W2Mn3CoGa2 (I4mm)

This crystal was built from WCo2Ga (P4/mmm) by replacing 75% of the Co by Mn in an ordered pattern.

Method
Structure relaxed by PBEsol in a DFT program. Relaxed separately: the machine-learned potential MACE-MPA-0 and r2SCAN.

Computing times, on virtual CPUs of a shared AMD EPYC server
Method | k-points | One run
PBEsol | 10×10×10 | 74 s on 1 CPU
r2SCAN | 10×10×10 | 70 s on 1 CPU
MACE-MPA-0 | n/a | under 1 s on 1 CPU
PBEsol+DMFT (w2dynamics) | 10×10×10 | not given
One run is the wall time to compute the 8-atom cell from scratch, at fixed geometry with those k-points, plus any analysis of its bands, orbitals and charges, which differs between methods. DMFT's k-points and times are for primitive cells, which can have fewer atoms, and one run covers its bands and all the iterations of its loop.

The cell's proportions changed by 27% as it relaxed. The properties listed below are for a state with no moment on Co or Mn. The formation energy's elemental references include antiferromagnetic fcc Mn. The density of states is a broadened average over interpolated bands, and can be 20% or more from the value at the Fermi level itself.

Properties
Property | PBEsol | MACE-MPA-0 | r2SCAN
Formation energy (eV/atom) | −0.128 | −0.089 | 0.073
Volume per atom (Å³) | 12.41 | 12.93 | 12.56
Bulk modulus (GPa) | 249 | 155 | 245
Density of states within 0.4 eV of E_F (states/eV per atom) | 0.63 | n/a | 0.46
Shear modulus (GPa) | 115 | 74 | 126
Debye temperature from elasticity (K) | 440 | 356 | 461

It has no band gap in PBEsol, and the states at the Fermi level are mainly Mn d and Co d. Dynamical mean-field theory (PBEsol+DMFT in w2dynamics; U = 7.3 eV and J = 0.88 eV on Co d; U = 6 eV and J = 0.76 eV on Mn d) describes the paramagnet at 600 K. Such results depend on U and J. The paramagnet is a Fermi liquid. It has a mass enhancement of 1.4 and no large unscreened d moment.

Stability
At 0 K, PBEsol finds no imaginary vibration at the zone centre.

Structure
Tetragonal, I4mm (No. 107), with a = 4.178 Å, c = 11.377 Å
Mn 2a (0, 0, 0.1257), 2a (0, 0, 0.6227), 2a (0, 0, 0.8759)
Co 2a (0, 0, 0.3700)
Ga 4b (0, 1/2, 0.2504)
W 4b (0, 1/2, 0.0025)